Relaxed structures: TiCo4Cu

In TiCo4Cu, a fraction x of the Cu atoms was replaced by Ni. Every composition used one cell of 24 atoms with 4 of these sites, and the atoms and the lattice relaxed.

Ti4Co16Cu3Ni (P-43m), spin-polarized, relaxed in r2SCAN (doubtful):
{"group": "P-43m", "cell": {"a": 6.593}, "sites": [["Co", "4e", 0.1255, 0.1255, 0.8745], ["Co", "12i", 0.1259, 0.3758, 0.6242], ["Cu", "3d", 0, 0, 0.5], ["Ni", "1b", 0.5, 0.5, 0.5], ["Ti", "4e", 0.2523, 0.2523, 0.2523]]}

Ti2Co8CuNi (P-4m2), spin-polarized, relaxed in PBEsol:
{"group": "P-4m2", "cell": {"a": 4.594, "c": 6.5}, "sites": [["Co", "4j", 0, 0.2499, 0.6271], ["Co", "4k", 0.2479, 0.5, 0.8761], ["Cu", "1c", 0.5, 0.5, 0.5], ["Ni", "1a", 0, 0, 0], ["Ti", "2g", 0, 0.5, 0.2456]]}

Ti2Co8CuNi (P-4m2), spin-polarized, relaxed in r2SCAN (doubtful):
{"group": "P-4m2", "cell": {"a": 4.66, "c": 6.572}, "sites": [["Co", "4j", 0, 0.251, 0.6232], ["Co", "4k", 0.25, 0.5, 0.8737], ["Cu", "1a", 0, 0, 0], ["Ni", "1c", 0.5, 0.5, 0.5], ["Ti", "2g", 0, 0.5, 0.2552]]}

Ti4Co16CuNi3 (P-43m), spin-polarized, relaxed in r2SCAN (doubtful):
{"group": "P-43m", "cell": {"a": 6.575}, "sites": [["Co", "4e", 0.1247, 0.1247, 0.8753], ["Co", "12i", 0.1234, 0.3737, 0.6263], ["Cu", "1b", 0.5, 0.5, 0.5], ["Ni", "3d", 0, 0, 0.5], ["Ti", "4e", 0.2482, 0.2482, 0.2482]]}

TiCo4Ni (F-43m), spin-polarized, relaxed in PBEsol:
{"group": "F-43m", "cell": {"a": 6.491}, "sites": [["Co", "16e", 0.1243, 0.1243, 0.6243], ["Ni", "4c", 0.25, 0.25, 0.25], ["Ti", "4a", 0, 0, 0]]}
